Computed properties of Y2FeCo3 (P63/mmc)

The starting structure is a calculated one from the Alexandria database (agm005682369).

How was it computed?
The geometry is from PBEsol (our DFT code, 420 eV cutoff) under symmetry constraints. Single-point runs followed with the hybrid HSE06 (our DFT code) and LDA+SOC (VASP).

Computing times, on virtual CPUs of a shared AMD EPYC server
Method | k-points | One run
PBEsol (our DFT code) | 8×8×4 | 78 s on 1 CPU
LDA+SOC (VASP) | 8×8×4 | not given
r2SCAN (VASP) | 8×8×4 | not given
HSE06 (our DFT code) | 8×8×4 | 3.4 min on 16 CPUs
HISS (our DFT code) | 8×8×4 | 84 s on 16 CPUs
PBEsol+DMFT (w2dynamics) | 8×8×4 | not given
One run is the wall time to compute the 12-atom cell from scratch, at fixed geometry with those k-points, plus any analysis of its bands, orbitals and charges, which differs between methods. DMFT's k-points and times are for primitive cells, which can have fewer atoms, and one run covers its bands and all the iterations of its loop.

HSE06 tends to make a metal's bands too wide and its moments too large, so a GGA is often nearer to measurement. The density of states is a broadened average over interpolated bands, and can be 20% or more from the value at the Fermi level itself. Bulk Y2FeCo3 was computed with parallel spins. At its relaxed geometry under PBEsol, the lower of two antiparallel starts ends within 15 meV per magnetic atom, so the true order is left open.

Where are the atoms?
data_Y2FeCo3
_symmetry_space_group_name_H-M 'P63/mmc'
_symmetry_Int_Tables_number 194
_cell_length_a 5.092
_cell_length_b 5.092
_cell_length_c 7.946
_cell_angle_alpha 90
_cell_angle_beta 90
_cell_angle_gamma 120
loop_
_atom_site_label
_atom_site_fract_x
_atom_site_fract_y
_atom_site_fract_z
Fe1 0 0 0
Co1 0.3322 0.1661 0.25
Y1 0.3333 0.6667 0.0617

What is known of its stability?
At 0 K, PBEsol finds no imaginary vibration at the zone centre.

What does the calculation predict?
Formation energy (eV/atom): PBEsol gives −0.153
Spin moment per atom (μB): PBEsol gives 0.74, HSE06 gives 0.94, LDA+SOC gives 0.55
Volume per atom (Å³): PBEsol gives 14.87
Bulk modulus (GPa): PBEsol gives 119
Density of states within 0.4 eV of E_F (states/eV per atom): PBEsol gives 1.14, HSE06 gives 0.47, LDA+SOC gives 1.31
Shear modulus (GPa): PBEsol gives 36

It has no band gap in PBEsol, and the states at the Fermi level are mainly Co d. It has none in HSE06 or HISS either. The machine-learned potential SevenNet-l3i5 disagrees on the bulk modulus, giving 82 GPa. Dynamical mean-field theory (PBEsol+DMFT in w2dynamics; U = 7.3 eV and J = 0.88 eV on Co d; U = 6.6 eV and J = 0.82 eV on Fe d) describes the paramagnet at 600 K. Such results depend on U and J. The paramagnet is a metal whose quasiparticles are damped, so its mass enhancement is rough. It has a mass enhancement of 2.1 and unscreened d moments of up to 1.4 μB.